Crystal record: NbNi4Sn (F-43m)

This crystal was built from ZrNi4Sn (F-43m) by replacing Zr by Nb.

How was it computed?
The geometry is from PBEsol (GPAW, 600 eV cutoff) under symmetry constraints. Single-point runs followed with r2SCAN (VASP) and all-electron WC (FLEUR). Values from the machine-learned potential PET-OMat-S follow a separate relaxation.

Computing times, on virtual CPUs of a shared AMD EPYC server
Method | k-points | One run
PBEsol (GPAW) | 9×9×9 | 1.8 min on 6 CPUs
WC (FLEUR) | 9×9×9 | not given
r2SCAN (VASP) | 9×9×9 | not given
PET-OMat-S | n/a | under 1 s on 1 CPU
One run is the wall time to compute the 6-atom cell from scratch, at fixed geometry with those k-points, plus any analysis of its bands, orbitals and charges, which differs between methods.

The density of states is a broadened average over interpolated bands, and can be 20% or more from the value at the Fermi level itself. The spins were started parallel, and another order may lie lower. A review of the runs doubts the spin moment per atom and density of states from WC (FLEUR), as the smearing may have much effect on the result.

Where are the atoms?
data_NbNi4Sn
_symmetry_space_group_name_H-M 'F-43m'
_symmetry_Int_Tables_number 216
_cell_length_a 6.749
_cell_length_b 6.749
_cell_length_c 6.749
_cell_angle_alpha 90
_cell_angle_beta 90
_cell_angle_gamma 90
loop_
_atom_site_label
_atom_site_fract_x
_atom_site_fract_y
_atom_site_fract_z
Ni1 0.1257 0.1257 0.6257
Nb1 0 0 0
Sn1 0.25 0.25 0.25

What does the calculation predict?
Property | Method and value
Formation energy (eV/atom) | PBEsol gives −0.222, PET-OMat-S gives −0.173
Spin moment per atom (μB) | PBEsol gives 0.13, r2SCAN gives 0.19, WC gives 0.00
Volume per atom (Å³) | PBEsol gives 12.81, PET-OMat-S gives 13.30
Bulk modulus (GPa) | PET-OMat-S gives 178
Density of states at E_F (states/eV per atom) | PBEsol gives 0.84, r2SCAN gives 0.54, WC gives 1.04

It has no band gap in PBEsol, and the states at the Fermi level are mainly Ni d.

What is known of its stability?
At 0 K, PET-OMat-S finds it unstable, with imaginary vibration at the zone centre (down to 42i cm⁻¹).